Rb2Ni3PbF12 (R-3m)

The starting structure is that of Cs2Cu3SnF12 (R-3m), with Cu replaced by Ni, Cs replaced by Rb, and Sn replaced by Pb.

Method
VASP relaxed the atoms and the lattice in PBE+U, with PBE PAW potentials (F, Ni_pv, Rb_sv, Pb_d), a 520 eV cutoff, Gaussian smearing of 0.05 eV, U = 6.2 eV on Ni d and 4×4×4 k-points along the computed cell's own vectors. r2SCAN was run once at that geometry, with no U, from the same starting spins. The spins are collinear and spin–orbit coupling is left out, so no moment has an orbital part. An atom's moment is the part within a sphere round it, so the atoms' moments needn't add up to the cell's. In a test, such moments on V to Ni lay typically 0.2 to 0.4 μB from measured ordered moments. In a test, a search of spin orders like the one below ended with antiparallel spins for three in four known antiferromagnets, and with parallel ones for seven in eight ferromagnets.

Computing times, on virtual CPUs of a shared Intel Xeon server
Method | k-points | Work | Runs | Total CPU time
PBE+U (VASP) | 4×4×4 | 1 cell of 18 atoms, relaxed | 10 | 11 h
r2SCAN (VASP) | 4×4×4 | 1 cell of 18 atoms, fixed geometry | 1 | 2.8 h
A total includes any relaxation, mostly from another method's geometry, and further runs for band edges, spin states, other properties or references, whose cells and meshes can differ.

The PBE+U formation energy is against the pure elements, each relaxed by the same method but with no U on Ni. It includes the fitted corrections of Wang et al. (2021) that the Materials Project uses: −0.462 eV for each F and −2.541 eV for each Ni. In a test on known compounds, such values lay typically 0.05 eV per atom from measured enthalpies, and over 0.18 in one case of ten. It doesn't show whether the crystal is stable against other compounds.

Structure
The crystal is trigonal (R-3m). Its 18-atom cell in extended XYZ format, in Å:
18
Lattice="3.7026 2.1377 6.382 -3.7026 2.1377 6.382 0 -4.2754 6.382" pbc="T T T"
F 1.47 0.849 6.081
F 0 -1.697 6.081
F -1.47 0.849 6.081
F -1.47 -0.849 13.065
F 0 1.697 13.065
F 1.47 -0.849 13.065
F -1.558 -0.9 8.468
F 0 1.8 8.468
F 1.558 -0.9 8.468
F 1.558 0.9 10.678
F 0 -1.8 10.678
F -1.558 0.9 10.678
Ni 0 2.138 6.382
Ni 1.851 -1.069 6.382
Ni -1.851 -1.069 6.382
Rb 0 0 1.847
Rb 0 0 17.299
Pb 0 0 9.573

Spin moments in μB, in the same order of atoms:
PBE+U: 0.04 0.00 0.00 0.04 0.00 0.00 −0.01 0.01 0.01 −0.01 0.01 0.01 1.84 1.84 −1.83 0.00 0.00 0.00
r2SCAN: 0.07 0.00 0.00 0.07 0.00 0.00 −0.02 0.02 0.02 −0.02 0.02 0.02 1.76 1.76 −1.74 0.00 0.00 0.00

Results
Net spin moment of the 18-atom cell: PBE+U gives 2.00 μB, r2SCAN gives 2.00 μB
Formation energy: PBE+U gives −2.494 eV/atom
Volume: PBE+U gives 16.84 Å³ per atom

In PBE+U the state given has antiparallel spins that don't cancel, and a gap at the computed k-points. Its spins started with sizes of 1 μB on Ni. The crystal was first relaxed from a start with parallel spins, and one other pattern of signs was then tried at that geometry. That lay 10 meV per atom of Ni below the first state, so it was relaxed in its turn and is the one given. The first had parallel spins, with a net moment of 6.00 μB for this cell. An order that wasn't tried may lie lower. The relaxation kept the symmetry of the atoms and their starting spins. Any distortions of under 0.02 Å were then averaged out.